NbCr2Se6 (C2/m)

The starting structure is a calculated one from the Alexandria database (agm005756619).

Method
The geometry is from r2SCAN+rVV10 (VASP, 450 eV cutoff) under symmetry constraints. Single-point runs followed with OFR2 (VASP). Values from rev-vdW-DF2 (VASP) follow a separate relaxation.

Computing times, on virtual CPUs of a shared AMD EPYC server
Method | k-points | One run
r2SCAN+rVV10 (VASP) | 9×4×9 | not given
rev-vdW-DF2 (VASP) | 9×4×9 | not given
OFR2 (VASP) | 9×4×9 | not given
HSE06 (VASP) | 5×2×5 | not given
PBEsol+DMFT (w2dynamics) | 10×10×4 | 15 min on 16 CPUs
One run is the wall time to compute the 9-atom cell from scratch, at fixed geometry with those k-points, plus any analysis of its bands, orbitals and charges, which differs between methods. DMFT's k-points and times are for primitive cells, which can have fewer atoms, and one run covers its bands and all the iterations of its loop.

r2SCAN+rVV10 tends to overstate a metal's moments. OFR2 is an orbital-free form of r2SCAN, made for metals, which takes the density's Laplacian in place of the kinetic energy density. The density of states is a broadened average over interpolated bands, and can be 20% or more from the value at the Fermi level itself. The spins were started parallel, and another order may lie lower.

Structure
The crystal is monoclinic (C2/m). Its primitive cell in fractional coordinates:
a, b, c = 3.544, 8.427, 6.927 Å; α, β, γ = 106.26°, 104.82°, 90°
Cr 0.3369 0.6734 0.6738
Cr 0.6631 0.3266 0.3262
Se 0.1975 0.1369 0.3949
Se 0.8025 0.8631 0.6051
Se 0.1457 0.5248 0.2914
Se 0.8543 0.4752 0.7086
Se 0.4681 0.2054 0.9363
Se 0.5319 0.7946 0.0637
Nb 0 0 0

Properties
Property | r2SCAN+rVV10 | rev-vdW-DF2 | OFR2
Formation energy (eV/atom) | −0.778 | −0.586 | n/a
Spin moment per atom (μB) | 0.59 | 0.55 | 0.58
Volume per atom (Å³) | 21.27 | 20.57 | n/a
Density of states within 0.4 eV of E_F (states/eV per atom) | 0.36 | 0.50 | 0.43

It has no band gap in r2SCAN+rVV10, and the states at the Fermi level are mainly Se p and Cr d. Dynamical mean-field theory (PBEsol+DMFT in w2dynamics; U = 4.5 eV and J = 0.7 eV on Cr d; U = 3 eV and J = 0.48 eV on Nb d; a static U of 3 eV on Se p) describes the paramagnet at 600 K. Such results depend on U and J, and some true Mott insulators stay metals. The paramagnet is a bad metal, in which d electrons of Cr scatter too strongly to form quasiparticles, so it has no mass enhancement. It has unscreened d moments of up to 2.9 μB.